Relaxed structures: RuNiSi4

In RuNiSi4, every Ru atom was replaced by Co or Pd. Each began in the structure of RuNiSi4, and the atoms and the lattice relaxed within its symmetry.

RuNiSi4 (R-3m), unstable to distortion according to a learned potential, relaxed in WC (SIESTA):
{"group": "R-3m", "cell": {"a": 3.875, "c": 19.566}, "sites": [["Ni", "3b", 0, 0, 0.5], ["Ru", "3a", 0, 0, 0], ["Si", "6c", 0, 0, 0.126], ["Si", "6c", 0, 0, 0.3807]]}

CoNiSi4 (R-3m), relaxed in WC (SIESTA):
{"group": "R-3m", "cell": {"a": 3.787, "c": 18.576}, "sites": [["Co", "3a", 0, 0, 0], ["Ni", "3b", 0, 0, 0.5], ["Si", "6c", 0, 0, 0.1231], ["Si", "6c", 0, 0, 0.3731]]}

PdNiSi4 (R-3m), relaxed in PBE (VASP):
{"group": "R-3m", "cell": {"a": 3.965, "c": 19.749}, "sites": [["Ni", "3b", 0, 0, 0.5], ["Pd", "3a", 0, 0, 0], ["Si", "6c", 0, 0, 0.1285], ["Si", "6c", 0, 0, 0.3814]]}

PdNiSi4 (R-3m), relaxed in WC (SIESTA):
{"group": "R-3m", "cell": {"a": 3.941, "c": 19.708}, "sites": [["Ni", "3b", 0, 0, 0.5], ["Pd", "3a", 0, 0, 0], ["Si", "6c", 0, 0, 0.1286], ["Si", "6c", 0, 0, 0.3816]]}
